Relaxed structures: MoNbTi2O8

Biaxial strain was applied to MoNbTi2O8 in the (010) plane. Positive strain is tensile. Indices refer to the conventional cell of the ordered crystal (C2/m). The atoms and the rest of the lattice relaxed, so that the only stress is the imposed one.

MoNbTi2O8 (C2/m), spin-polarized, relaxed in PBEsol (VASP):
{"group": "C2/m", "cell": {"a": 9.443, "b": 5.851, "c": 4.722, "beta": 91.4}, "sites": [["Mo", "2a", 0, 0, 0], ["Nb", "2b", 0, 0.5, 0], ["O", "4i", 0.1504, 0, 0.3012], ["O", "4i", 0.1519, 0.5, 0.3025], ["O", "8j", 0.1034, 0.2514, 0.7927], ["Ti", "4f", 0.25, 0.25, 0.5]]}

MoNbTi2O8 (C2/m), spin-polarized, relaxed in r2SCAN (VASP) (doubtful):
{"group": "C2/m", "cell": {"a": 9.366, "b": 6.034, "c": 4.718, "beta": 90.55}, "sites": [["Mo", "2a", 0, 0, 0], ["Nb", "2b", 0, 0.5, 0], ["O", "4i", 0.1526, 0, 0.3176], ["O", "4i", 0.1536, 0.5, 0.3031], ["O", "8j", 0.1022, 0.2607, 0.7992], ["Ti", "4f", 0.25, 0.25, 0.5]]}

MoNbTi2O8 (C2/m), -1% biaxial strain in the (010) plane, spin-polarized, relaxed in PBEsol (VASP):
{"group": "C2/m", "cell": {"a": 9.348, "b": 5.912, "c": 4.676, "beta": 91.39}, "sites": [["Mo", "2a", 0, 0, 0], ["Nb", "2b", 0, 0.5, 0], ["O", "4i", 0.1508, 0, 0.3031], ["O", "4i", 0.1524, 0.5, 0.3032], ["O", "8j", 0.1031, 0.2521, 0.7938], ["Ti", "4f", 0.25, 0.25, 0.5]]}

MoNbTi2O8 (C2/m), -2% biaxial strain in the (010) plane, spin-polarized, relaxed in PBEsol (VASP):
{"group": "C2/m", "cell": {"a": 9.253, "b": 5.981, "c": 4.628, "beta": 91.39}, "sites": [["Mo", "2a", 0, 0, 0], ["Nb", "2b", 0, 0.5, 0], ["O", "4i", 0.1513, 0, 0.3053], ["O", "4i", 0.153, 0.5, 0.3042], ["O", "8j", 0.1024, 0.253, 0.7957], ["Ti", "4f", 0.25, 0.25, 0.5]]}

MoNbTi2O8 (C2/m), -3% biaxial strain in the (010) plane, spin-polarized, relaxed in PBEsol (VASP):
{"group": "C2/m", "cell": {"a": 9.159, "b": 6.05, "c": 4.581, "beta": 91.39}, "sites": [["Mo", "2a", 0, 0, 0], ["Nb", "2b", 0, 0.5, 0], ["O", "4i", 0.1518, 0, 0.3073], ["O", "4i", 0.1536, 0.5, 0.3052], ["O", "8j", 0.1018, 0.2537, 0.7974], ["Ti", "4f", 0.25, 0.25, 0.5]]}

MoNbTi2O8 (C2/m), -3% biaxial strain in the (010) plane, spin-polarized, relaxed in r2SCAN (VASP) (doubtful):
{"group": "C2/m", "cell": {"a": 9.084, "b": 6.185, "c": 4.578, "beta": 90.55}, "sites": [["Mo", "2a", 0, 0, 0], ["Nb", "2b", 0, 0.5, 0], ["O", "4i", 0.1517, 0, 0.3212], ["O", "4i", 0.153, 0.5, 0.3067], ["O", "8j", 0.1027, 0.2598, 0.8036], ["Ti", "4f", 0.25, 0.25, 0.5]]}

MoNbTi2O8 (C2/m), -3% biaxial strain in the (010) plane, other dimensions held, spin-polarized, relaxed in PBEsol (VASP):
{"group": "C2/m", "cell": {"a": 9.159, "b": 5.852, "c": 4.581, "beta": 91.39}, "sites": [["Mo", "2a", 0, 0, 0], ["Nb", "2b", 0, 0.5, 0], ["O", "4i", 0.1509, 0, 0.3029], ["O", "4i", 0.1523, 0.5, 0.3037], ["O", "8j", 0.1039, 0.2508, 0.7924], ["Ti", "4f", 0.25, 0.25, 0.5]]}
